Relaxed structures: AlCu

In AlCu, every Cu atom was replaced by Zn or Au. Each began in the structure of AlCu, and the atoms and the lattice relaxed within its symmetry.

AlCu (Cm), relaxed in r2SCAN (our DFT code):
{"group": "Cm", "cell": {"a": 9.349, "b": 2.775, "c": 6.291, "beta": 105.2}, "sites": [["Al", "2a", 0.163, 0.5, 0.3276], ["Al", "2a", 0.2173, 0.5, 0.9322], ["Al", "2a", 0.3613, 0, 0.6712], ["Cu", "2a", 0.0002, 0, 0.0011], ["Cu", "2a", 0.0718, 0, 0.6041], ["Cu", "2a", 0.3854, 0, 0.272]]}

AlCu (Cm), relaxed in PBEsol (our DFT code):
{"group": "Cm", "cell": {"a": 9.319, "b": 2.778, "c": 6.293, "beta": 105.24}, "sites": [["Al", "2a", 0.1626, 0.5, 0.327], ["Al", "2a", 0.2167, 0.5, 0.9319], ["Al", "2a", 0.3625, 0, 0.6716], ["Cu", "2a", 0.0724, 0, 0.6036], ["Cu", "2a", 0.3855, 0, 0.2725], ["Cu", "2a", 0.4994, 0.5, 0.0015]]}

AlCu (Cm), relaxed in BEEF-vdW (VASP):
{"group": "Cm", "cell": {"a": 9.489, "b": 2.813, "c": 6.397, "beta": 105.15}, "sites": [["Al", "2a", 0.1632, 0.5, 0.3271], ["Al", "2a", 0.2186, 0.5, 0.9332], ["Al", "2a", 0.3594, 0, 0.6703], ["Cu", "2a", 0.0009, 0, 0.0003], ["Cu", "2a", 0.0718, 0, 0.6046], ["Cu", "2a", 0.3851, 0, 0.2726]]}

AlCu (Cm), relaxed in WC (GPAW):
{"group": "Cm", "cell": {"a": 9.335, "b": 2.788, "c": 6.312, "beta": 105.2}, "sites": [["Al", "2a", 0.1624, 0.5, 0.3268], ["Al", "2a", 0.217, 0.5, 0.9321], ["Al", "2a", 0.3623, 0, 0.6714], ["Cu", "2a", 0.0727, 0, 0.6039], ["Cu", "2a", 0.3851, 0, 0.2726], ["Cu", "2a", 0.4996, 0.5, 0.0013]]}

AlCu (Cm), relaxed in r2SCAN+SOC (our DFT code):
{"group": "Cm", "cell": {"a": 9.347, "b": 2.775, "c": 6.291, "beta": 105.19}, "sites": [["Al", "2a", 0.163, 0.5, 0.3276], ["Al", "2a", 0.2173, 0.5, 0.9322], ["Al", "2a", 0.3613, 0, 0.6712], ["Cu", "2a", 0.0002, 0, 0.001], ["Cu", "2a", 0.0718, 0, 0.6041], ["Cu", "2a", 0.3854, 0, 0.272]]}

AlZn (Cm), relaxed in r2SCAN (our DFT code):
{"group": "Cm", "cell": {"a": 9.189, "b": 2.783, "c": 7.876, "beta": 114.22}, "sites": [["Al", "2a", 0.1989, 0.5, 0.8901], ["Al", "2a", 0.2001, 0.5, 0.3796], ["Al", "2a", 0.3667, 0, 0.7169], ["Zn", "2a", 0.03, 0, 0.0529], ["Zn", "2a", 0.0344, 0, 0.5493], ["Zn", "2a", 0.3689, 0, 0.2194]]}

AlZn (Cm), relaxed in PBEsol (our DFT code):
{"group": "Cm", "cell": {"a": 9.2, "b": 2.784, "c": 7.855, "beta": 114.26}, "sites": [["Al", "2a", 0.1988, 0.5, 0.8912], ["Al", "2a", 0.1999, 0.5, 0.3784], ["Al", "2a", 0.3667, 0, 0.7168], ["Zn", "2a", 0.0294, 0, 0.0529], ["Zn", "2a", 0.0342, 0, 0.5486], ["Zn", "2a", 0.37, 0, 0.2203]]}

AlZn (Cm), relaxed in BEEF-vdW (VASP):
{"group": "Cm", "cell": {"a": 9.355, "b": 2.823, "c": 8.029, "beta": 114.37}, "sites": [["Al", "2a", 0.1992, 0.5, 0.8872], ["Al", "2a", 0.2004, 0.5, 0.3825], ["Al", "2a", 0.3663, 0, 0.7172], ["Zn", "2a", 0.0317, 0, 0.0527], ["Zn", "2a", 0.0342, 0, 0.5503], ["Zn", "2a", 0.3672, 0, 0.2182]]}

AlZn (Cm), relaxed in WC (GPAW):
{"group": "Cm", "cell": {"a": 9.219, "b": 2.79, "c": 7.866, "beta": 114.23}, "sites": [["Al", "2a", 0.1989, 0.5, 0.8912], ["Al", "2a", 0.1999, 0.5, 0.3784], ["Al", "2a", 0.3666, 0, 0.7167], ["Zn", "2a", 0.0295, 0, 0.053], ["Zn", "2a", 0.0341, 0, 0.5485], ["Zn", "2a", 0.3701, 0, 0.2203]]}

AlZn (Cm), relaxed in r2SCAN+SOC (our DFT code):
{"group": "Cm", "cell": {"a": 9.192, "b": 2.784, "c": 7.871, "beta": 114.24}, "sites": [["Al", "2a", 0.1989, 0.5, 0.89], ["Al", "2a", 0.2001, 0.5, 0.3797], ["Al", "2a", 0.3667, 0, 0.7169], ["Zn", "2a", 0.03, 0, 0.0528], ["Zn", "2a", 0.0344, 0, 0.5493], ["Zn", "2a", 0.3689, 0, 0.2194]]}

AlAu (Cm), unstable to distortion according to a learned potential, relaxed in r2SCAN (our DFT code):
{"group": "Cm", "cell": {"a": 9.602, "b": 3.234, "c": 6.651, "beta": 105.76}, "sites": [["Al", "2a", 0.1565, 0.5, 0.3224], ["Al", "2a", 0.2164, 0.5, 0.9326], ["Al", "2a", 0.3705, 0, 0.6748], ["Au", "2a", 0.093, 0, 0.611], ["Au", "2a", 0.3676, 0, 0.2782], ["Au", "2a", 0.495, 0.5, 0.989]]}

AlAu (Cm), unstable to distortion according to a learned potential, relaxed in PBEsol (our DFT code):
{"group": "Cm", "cell": {"a": 9.544, "b": 3.223, "c": 6.643, "beta": 106.0}, "sites": [["Al", "2a", 0.1577, 0.5, 0.3253], ["Al", "2a", 0.2167, 0.5, 0.9322], ["Al", "2a", 0.3697, 0, 0.6739], ["Au", "2a", 0.0893, 0, 0.6099], ["Au", "2a", 0.3682, 0, 0.275], ["Au", "2a", 0.4974, 0.5, 0.9919]]}

AlAu (Cm), unstable to distortion according to a learned potential, relaxed in BEEF-vdW (VASP):
{"group": "Cm", "cell": {"a": 9.74, "b": 3.275, "c": 6.779, "beta": 106.0}, "sites": [["Al", "2a", 0.1558, 0.5, 0.322], ["Al", "2a", 0.2181, 0.5, 0.9327], ["Al", "2a", 0.3698, 0, 0.6751], ["Au", "2a", 0.0922, 0, 0.6093], ["Au", "2a", 0.3654, 0, 0.2785], ["Au", "2a", 0.4976, 0.5, 0.9905]]}

AlAu (Cm), unstable to distortion according to a learned potential, relaxed in r2SCAN+SOC (our DFT code):
{"group": "Cm", "cell": {"a": 9.568, "b": 3.235, "c": 6.626, "beta": 105.77}, "sites": [["Al", "2a", 0.157, 0.5, 0.323], ["Al", "2a", 0.2158, 0.5, 0.9323], ["Al", "2a", 0.3707, 0, 0.6748], ["Au", "2a", 0.0927, 0, 0.6114], ["Au", "2a", 0.3683, 0, 0.2778], ["Au", "2a", 0.4945, 0.5, 0.9888]]}

AlZn (Cm), held on the lattice of AlCu, relaxed in r2SCAN (our DFT code):
{"group": "Cm", "cell": {"a": 9.35, "b": 2.774, "c": 6.291, "beta": 105.2}, "sites": [["Al", "2a", 0.1751, 0.5, 0.3322], ["Al", "2a", 0.2194, 0.5, 0.9338], ["Al", "2a", 0.3466, 0, 0.6684], ["Zn", "2a", 0.0024, 0, 0.0036], ["Zn", "2a", 0.0624, 0, 0.5996], ["Zn", "2a", 0.3931, 0, 0.2705]]}

AlZn (Cm), held on the lattice of AlCu, relaxed in PBEsol (our DFT code):
{"group": "Cm", "cell": {"a": 9.319, "b": 2.778, "c": 6.293, "beta": 105.24}, "sites": [["Al", "2a", 0.1755, 0.5, 0.3322], ["Al", "2a", 0.2181, 0.5, 0.933], ["Al", "2a", 0.3478, 0, 0.6691], ["Zn", "2a", 0.0015, 0, 0.0045], ["Zn", "2a", 0.0627, 0, 0.5987], ["Zn", "2a", 0.3935, 0, 0.2706]]}

AlZn (Cm), held on the lattice of AlCu, relaxed in BEEF-vdW (VASP):
{"group": "Cm", "cell": {"a": 9.489, "b": 2.812, "c": 6.399, "beta": 105.16}, "sites": [["Al", "2a", 0.175, 0.5, 0.3327], ["Al", "2a", 0.222, 0.5, 0.9354], ["Al", "2a", 0.3438, 0, 0.6672], ["Zn", "2a", 0.0045, 0, 0.0018], ["Zn", "2a", 0.0608, 0, 0.6011], ["Zn", "2a", 0.3929, 0, 0.2699]]}

AlZn (Cm), held on the lattice of AlCu, relaxed in r2SCAN+SOC (our DFT code):
{"group": "Cm", "cell": {"a": 9.347, "b": 2.775, "c": 6.291, "beta": 105.19}, "sites": [["Al", "2a", 0.1751, 0.5, 0.3322], ["Al", "2a", 0.2194, 0.5, 0.9338], ["Al", "2a", 0.3466, 0, 0.6684], ["Zn", "2a", 0.0024, 0, 0.0036], ["Zn", "2a", 0.0624, 0, 0.5997], ["Zn", "2a", 0.3931, 0, 0.2705]]}
